Relaxed structures: C6H2Br2N2O

In C6H2Br2N2O, every Br atom was replaced by F, Cl or I. Each began in the structure of C6H2Br2N2O, and the atoms and the lattice relaxed within its symmetry.

C6H2Br2N2O (P212121), relaxed in r2SCAN+D3(BJ):
{"group": "P2_12_12_1", "cell": {"a": 4.075, "b": 6.593, "c": 27.152}, "sites": [["Br", "4a", 0.2288, 0.2553, 0.7337], ["Br", "4a", 0.2492, 0.008, 0.989], ["C", "4a", 0.0782, 0.4298, 0.1022], ["C", "4a", 0.0812, 0.301, 0.3561], ["C", "4a", 0.1107, 0.6743, 0.1714], ["C", "4a", 0.1152, 0.0667, 0.4257], ["C", "4a", 0.1906, 0.2489, 0.4044], ["C", "4a", 0.1947, 0.4848, 0.1503], ["H", "4a", 0.1531, 0.4463, 0.3412], ["H", "4a", 0.1631, 0.6418, 0.9245], ["N", "4a", 0.1233, 0.6644, 0.6675], ["N", "4a", 0.1875, 0.247, 0.0915], ["O", "4a", 0.1299, 0.8086, 0.6314]]}

C6H2Br2N2O (P212121), relaxed in rVV10:
{"group": "P2_12_12_1", "cell": {"a": 4.036, "b": 6.594, "c": 26.937}, "sites": [["Br", "4a", 0.2263, 0.2572, 0.7358], ["Br", "4a", 0.2494, 0.0087, 0.9915], ["C", "4a", 0.0776, 0.4279, 0.1018], ["C", "4a", 0.0831, 0.3014, 0.3559], ["C", "4a", 0.1096, 0.6729, 0.1721], ["C", "4a", 0.116, 0.0668, 0.4265], ["C", "4a", 0.1919, 0.2501, 0.405], ["C", "4a", 0.1946, 0.4824, 0.1507], ["H", "4a", 0.1558, 0.4476, 0.3407], ["H", "4a", 0.1618, 0.6391, 0.9255], ["N", "4a", 0.1214, 0.6679, 0.6685], ["N", "4a", 0.1865, 0.2434, 0.0905], ["O", "4a", 0.1271, 0.8151, 0.6315]]}

C6H2F2N2O (P212121), relaxed in rVV10:
{"group": "P2_12_12_1", "cell": {"a": 3.659, "b": 6.937, "c": 22.95}, "sites": [["C", "4a", 0.0544, 0.4236, 0.0881], ["C", "4a", 0.0559, 0.2483, 0.3411], ["C", "4a", 0.1027, 0.5892, 0.1833], ["C", "4a", 0.1085, 0.0921, 0.436], ["C", "4a", 0.1611, 0.2501, 0.4014], ["C", "4a", 0.1629, 0.4224, 0.1486], ["F", "4a", 0.2054, 0.0914, 0.4929], ["F", "4a", 0.2123, 0.5873, 0.2398], ["H", "4a", 0.0998, 0.3762, 0.3145], ["H", "4a", 0.2168, 0.6207, 0.9199], ["N", "4a", 0.1357, 0.2549, 0.0641], ["N", "4a", 0.1867, 0.7467, 0.6613], ["O", "4a", 0.205, 0.8493, 0.6091]]}

C6H2Cl2N2O (P212121), relaxed in rVV10:
{"group": "P2_12_12_1", "cell": {"a": 3.884, "b": 6.529, "c": 26.593}, "sites": [["C", "4a", 0.0774, 0.2838, 0.3538], ["C", "4a", 0.0907, 0.4119, 0.1008], ["C", "4a", 0.1003, 0.0582, 0.4276], ["C", "4a", 0.1118, 0.6478, 0.1744], ["C", "4a", 0.1794, 0.2409, 0.4045], ["C", "4a", 0.2, 0.4576, 0.1515], ["Cl", "4a", 0.2207, 0.9982, 0.4885], ["Cl", "4a", 0.2459, 0.2977, 0.7345], ["H", "4a", 0.1516, 0.4295, 0.3372], ["H", "4a", 0.1769, 0.6431, 0.9251], ["N", "4a", 0.1175, 0.6985, 0.6692], ["N", "4a", 0.2023, 0.2268, 0.0882], ["O", "4a", 0.1172, 0.8406, 0.6302]]}

C6H2I2N2O (P212121), relaxed in rVV10:
{"group": "P2_12_12_1", "cell": {"a": 4.331, "b": 6.895, "c": 27.168}, "sites": [["C", "4a", 0.0371, 0.4594, 0.1037], ["C", "4a", 0.094, 0.7123, 0.169], ["C", "4a", 0.1009, 0.3262, 0.3588], ["C", "4a", 0.1576, 0.0834, 0.4246], ["C", "4a", 0.1672, 0.5254, 0.1498], ["C", "4a", 0.2225, 0.2635, 0.4052], ["H", "4a", 0.13, 0.6363, 0.9255], ["H", "4a", 0.1657, 0.4699, 0.3457], ["I", "4a", 0.1859, 0.0104, 0.9938], ["I", "4a", 0.2135, 0.1955, 0.736], ["N", "4a", 0.1364, 0.2804, 0.0946], ["N", "4a", 0.1512, 0.6128, 0.6678], ["O", "4a", 0.1706, 0.7639, 0.634]]}

C6H2Cl2N2O (P212121), held on the lattice of C6H2Br2N2O, relaxed in r2SCAN+D3(BJ):
{"group": "P2_12_12_1", "cell": {"a": 4.079, "b": 6.6, "c": 27.103}, "sites": [["C", "4a", 0.0521, 0.2773, 0.3546], ["C", "4a", 0.0746, 0.0522, 0.4261], ["C", "4a", 0.1165, 0.4125, 0.1014], ["C", "4a", 0.1357, 0.6473, 0.1727], ["C", "4a", 0.1542, 0.2312, 0.4036], ["C", "4a", 0.224, 0.4608, 0.1504], ["Cl", "4a", 0.1935, 0.9919, 0.4849], ["Cl", "4a", 0.23, 0.2962, 0.7309], ["H", "4a", 0.1258, 0.4204, 0.3386], ["H", "4a", 0.2017, 0.6577, 0.9235], ["N", "4a", 0.0969, 0.6903, 0.6672], ["N", "4a", 0.2289, 0.2318, 0.0894], ["O", "4a", 0.0961, 0.8289, 0.6297]]}

C6H2Cl2N2O (P212121), held on the lattice of C6H2Br2N2O, relaxed in rVV10:
{"group": "P2_12_12_1", "cell": {"a": 4.034, "b": 6.596, "c": 26.943}, "sites": [["C", "4a", 0.0505, 0.2747, 0.3543], ["C", "4a", 0.0667, 0.0507, 0.4271], ["C", "4a", 0.1216, 0.4077, 0.1009], ["C", "4a", 0.1352, 0.6419, 0.1736], ["C", "4a", 0.1481, 0.2306, 0.4043], ["C", "4a", 0.2255, 0.4543, 0.151], ["Cl", "4a", 0.1812, 0.9917, 0.4873], ["Cl", "4a", 0.232, 0.303, 0.7331], ["H", "4a", 0.1256, 0.4187, 0.338], ["H", "4a", 0.2102, 0.656, 0.9247], ["N", "4a", 0.0951, 0.6986, 0.6685], ["N", "4a", 0.2342, 0.2255, 0.0885], ["O", "4a", 0.0907, 0.8395, 0.6301]]}
